Crystal record: Pd6Mg2B (Fm-3m)

This crystal was modelled from Pd6Ag2B (I4/mmm) by replacing Ag by Mg.

The geometry is from r2SCAN (VASP, 520 eV cutoff) under symmetry constraints. Single-point runs followed with the hybrid HSE06 (VASP). Values from PBEsol (VASP) and the machine-learned potential MACE-MPA-0 follow a separate relaxation.

Computing times, on virtual CPUs of a shared AMD EPYC server
Method | k-points | One run
r2SCAN (VASP) | 7×7×7 | 2.7 min on 2 CPUs
PBEsol (VASP) | 7×7×7 | 83 s on 1 CPU
SCAN (VASP) | 7×7×7 | 3.5 min on 2 CPUs
mBEEF (VASP) | 7×7×7 | 1.9 min on 4 CPUs
HSE06 (VASP) | 6×6×6 | 10 min on 16 CPUs
HSEsol (VASP) | 6×6×6 | 10 min on 16 CPUs
MACE-MPA-0 | n/a | 1.2 s on 1 CPU
One run is the wall time to compute the 9-atom cell from scratch, at fixed geometry with those k-points, plus any analysis of its bands, orbitals and charges, which differs between methods. HSE06 (VASP) takes its exact exchange from every second k-point along each axis. HSEsol (VASP) takes its exact exchange from every second k-point along each axis.

HSE06 tends to make a metal's bands too wide and its moments too large, so a GGA is often nearer to measurement. The density of states is a broadened average over interpolated bands, and can be 20% or more from the value at the Fermi level itself.

The crystal is cubic (Fm-3m). Its primitive cell in fractional coordinates:
a, b, c = 5.699, 5.699, 5.699 Å; α, β, γ = 120°, 120°, 90°
B 0 0 0
Pd 0.2564 0.2564 0
Pd 0.7436 0.7436 0
Pd 0.2564 0.2564 0.5128
Pd 0.7436 0.7436 0.4872
Pd 0.2564 0.7436 0
Pd 0.7436 0.2564 0
Mg 0.75 0.25 0.5
Mg 0.25 0.75 0.5

Property | r2SCAN | HSE06 | PBEsol | MACE-MPA-0
Formation energy (eV/atom) | −0.606 | n/a | −0.608 | −0.602
Volume per atom (Å³) | 14.54 | n/a | 14.27 | 15.00
Bulk modulus (GPa) | 153 | n/a | 160 | 128
Density of states at E_F (states/eV per atom) | 0.30 | 0.18 | 0.39 | n/a
Shear modulus (GPa) | 55 | n/a | 58 | 49
Debye temperature from elasticity (K) | 341 | n/a | 348 | 323
Highest phonon at Γ (cm⁻¹) | n/a | n/a | 590 | 511

It has no band gap in r2SCAN, and the states at the Fermi level are mainly Pd d and Pd p. It has none in HSE06 or HSEsol either.

At 0 K, PBEsol finds no imaginary vibration at the zone centre.